Relaxed structures: CdHgSe2

The amount of Al in strained CdHgSe2 was varied, by putting it in place of one Hg atom in cells of 32 and 16 atoms. In each cell the atoms and the lattice normal to the strained plane relaxed.

CdHgSe2 (P-4m2), under +0.5% of biaxial strain in the (001) plane, relaxed in PBE (VASP):
{"group": "P-4m2", "cell": {"a": 4.435, "c": 6.181}, "sites": [["Cd", "1c", 0.5, 0.5, 0.5], ["Hg", "1a", 0, 0, 0], ["Se", "2g", 0, 0.5, 0.2533]]}

Al substituting for Hg in CdHgSe2 (P-4m2), under +0.5% of biaxial strain in the (001) plane, 12.5% Al, relaxed in PBE (VASP):
{"group": "I-42m", "cell": {"a": 12.544, "c": 12.28}, "sites": [["Al", "2a", 0, 0, 0], ["Cd", "16j", 0.0026, 0.2467, 0.2462], ["Hg", "2b", 0, 0, 0.5], ["Hg", "4c", 0, 0.5, 0], ["Hg", "8i", 0.2488, 0.2488, 0.5069], ["Se", "8i", 0.1143, 0.1143, 0.8862], ["Se", "8i", 0.1264, 0.1264, 0.3735], ["Se", "16j", 0.1224, 0.3733, 0.6302]]}

Al substituting for Hg in CdHgSe2 (P-4m2), under +0.5% of biaxial strain in the (001) plane, 25% Al, relaxed in PBE (VASP):
{"group": "I-4m2", "cell": {"a": 8.87, "c": 12.203}, "sites": [["Al", "2a", 0, 0, 0], ["Cd", "8h", 0.2473, 0.2527, 0.25], ["Hg", "2b", 0, 0, 0.5], ["Hg", "4f", 0, 0.5, 0.0024], ["Se", "8i", 0, 0.2294, 0.8818], ["Se", "8i", 0, 0.248, 0.3735]]}
